Relaxed structures: InGaS2

One point defect at a time was put into InGaS2: S vacancy (next to 3 In); Ga vacancy; In vacancy. The perfect cell has 32 atoms. Its lattice was held, and the atoms relaxed.

A neutral S vacancy (next to 3 In) in InGaS2 (Pmn21), 32-atom cell, relaxed in PBEsol (GPAW):
31
Lattice="0 0 8.7083 7.5945 0 4.3541 0 10.2054 0" pbc="T T T"
Ga 0 6.269 0.636
In 1.492 1.404 1.559
S 1.907 6.035 2.023
S 1.886 9.171 2.24
Ga 1.901 3.782 2.725
In 0 8.752 3.909
In 3.812 8.792 3.901
S 0 4.138 4.18
S 3.797 4.143 4.178
S 0 1.024 4.44
S 3.941 1.047 4.441
Ga 0 6.344 4.928
Ga 3.801 6.362 4.931
In 6.102 1.404 5.913
In 2.007 1.496 5.998
S 5.687 6.035 6.377
S 1.901 6.089 6.368
S 5.708 9.171 6.594
S 1.822 9.27 6.696
Ga 5.694 3.782 7.079
Ga 1.92 3.871 7.089
In 3.782 8.792 8.255
In 0 8.734 8.386
S 0 4.067 8.503
S 3.797 4.143 8.532
S 3.654 1.047 8.795
Ga 3.793 6.362 9.285
In 5.588 1.496 10.352
S 5.694 6.089 10.722
S 5.773 9.27 11.05
Ga 5.675 3.871 11.443

A neutral Ga vacancy in InGaS2 (Pmn21), 32-atom cell, spin-polarized, relaxed in PBEsol (GPAW):
31
Lattice="0 0 8.7083 7.5945 0 4.3541 0 10.2054 0" pbc="T T T"
In 2.02 1.531 1.792
S 1.861 6.172 1.814
S 1.819 9.242 2.116
Ga 1.889 4.032 2.64
In 3.752 8.733 3.822
In 0 8.764 3.887
S 0 4.173 4.089
S 3.726 4.167 4.162
S 0 1.026 4.43
S 3.721 1.005 4.399
Ga 0 6.348 4.92
Ga 3.76 6.366 4.984
In 1.873 1.352 6.13
In 5.575 1.531 6.146
S 5.733 6.172 6.168
S 1.834 6.054 6.417
S 5.775 9.242 6.47
S 1.785 9.136 6.777
Ga 5.705 4.032 6.994
Ga 1.988 3.817 7.071
In 3.843 8.733 8.177
S 3.869 4.167 8.516
S 0 3.718 8.574
In 0 8.045 8.647
S 0 1.642 8.674
S 3.873 1.005 8.753
Ga 3.835 6.366 9.338
In 5.722 1.352 10.484
S 5.761 6.054 10.772
S 5.81 9.136 11.131
Ga 5.606 3.817 11.425

A neutral In vacancy in InGaS2 (Pmn21), 32-atom cell, spin-polarized, relaxed in PBEsol (GPAW):
31
Lattice="0 0 8.7083 7.5945 0 4.3541 0 10.2054 0" pbc="T T T"
S 0 1.119 0.102
Ga 0 6.421 0.64
In 1.946 1.361 1.762
S 1.916 6.108 2.05
S 2.036 9.136 2.084
Ga 1.995 3.846 2.63
In 3.793 8.883 3.95
S 0 3.887 4.057
S 3.804 4.159 4.2
S 0 1.01 4.298
S 3.737 1.166 4.36
Ga 3.818 6.41 4.886
Ga 0 5.839 5.147
In 1.807 1.436 6.002
In 5.649 1.361 6.116
S 1.91 6.083 6.389
S 5.679 6.108 6.404
S 5.559 9.136 6.438
S 1.88 9.208 6.643
Ga 5.6 3.846 6.984
Ga 1.888 3.81 7.164
In 0 8.85 8.344
In 3.801 8.883 8.304
S 0 4.184 8.599
S 3.79 4.159 8.554
S 3.857 1.166 8.715
Ga 3.777 6.41 9.24
In 5.787 1.436 10.356
S 5.684 6.083 10.744
S 5.714 9.208 10.998
Ga 5.707 3.81 11.518
